Li2GeI4 (C2/m)

Li2GeI4 was modelled from Li2SnI4 (C2/m) by replacing Sn by Ge.

How was it computed?
Our DFT code relaxed the cell in r2SCAN, with our DFT code's soft PAW datasets, plane waves to 500 eV, Gaussian smearing of 0.02 eV. That geometry also served for the hybrid HSE06 (our DFT code). A copy was also relaxed with PBEsol (our DFT code).

Computing times, on virtual CPUs of a shared AMD EPYC server
Method | k-points | One run
r2SCAN (our DFT code) | 6×6×4 | 69 s on 1 CPU
PBEsol (our DFT code) | 6×6×4 | 35 s on 1 CPU
SCAN (VASP) | 6×6×4 | not given
HSE06 (our DFT code) | 4×4×2 | 60 s on 1 CPU
HISS+SOC (our DFT code) | 4×4×2 | 2.4 min on 4 CPUs
One run is the wall time to compute the 7-atom cell from scratch, at fixed geometry with those k-points, plus any analysis of its bands, orbitals and charges, which differs between methods.

The cell's proportions changed by 23% as it relaxed. Spin-orbit coupling is left out of the properties listed below, though the crystal holds I. The formation energy's elemental references include the I2 molecule.

Where are the atoms?
The crystal is monoclinic (C2/m). Its primitive cell in POSCAR format:
Li2GeI4
1.0
7.6639 -2.1786 -0.7201
7.6639 2.1786 -0.7201
-2.544 0 6.9615
Li Ge I
2 1 4
Direct
0.2763 0.2763 0.3238
0.7237 0.7237 0.6762
0 0 0
0.1215 0.1215 0.443
0.8785 0.8785 0.557
0.37 0.37 0.0337
0.63 0.63 0.9663

What is known of its stability?
At 0 K, r2SCAN finds a vibration that is very soft or unstable, though PBEsol finds no imaginary vibration at the zone centre.

What does the calculation predict?
Property | Method and value
Band gap (eV) | r2SCAN gives 2.35, HSE06 gives 2.74, PBEsol gives 1.95
Formation energy (eV/atom) | r2SCAN gives −1.018, PBEsol gives −0.991
Volume per atom (Å³) | r2SCAN gives 32.07, PBEsol gives 30.01
Mean static permittivity | PBEsol gives 24.0
Bulk modulus (GPa) | PBEsol gives 20

In r2SCAN the gap is indirect; the valence edge is mainly I p; the conduction edge is mainly Ge p. PBEsol in the program GPAW has no result, as it relaxes the parent to another structure. PBEsol in the program Quantum ESPRESSO has no result, as it relaxes the parent to another structure.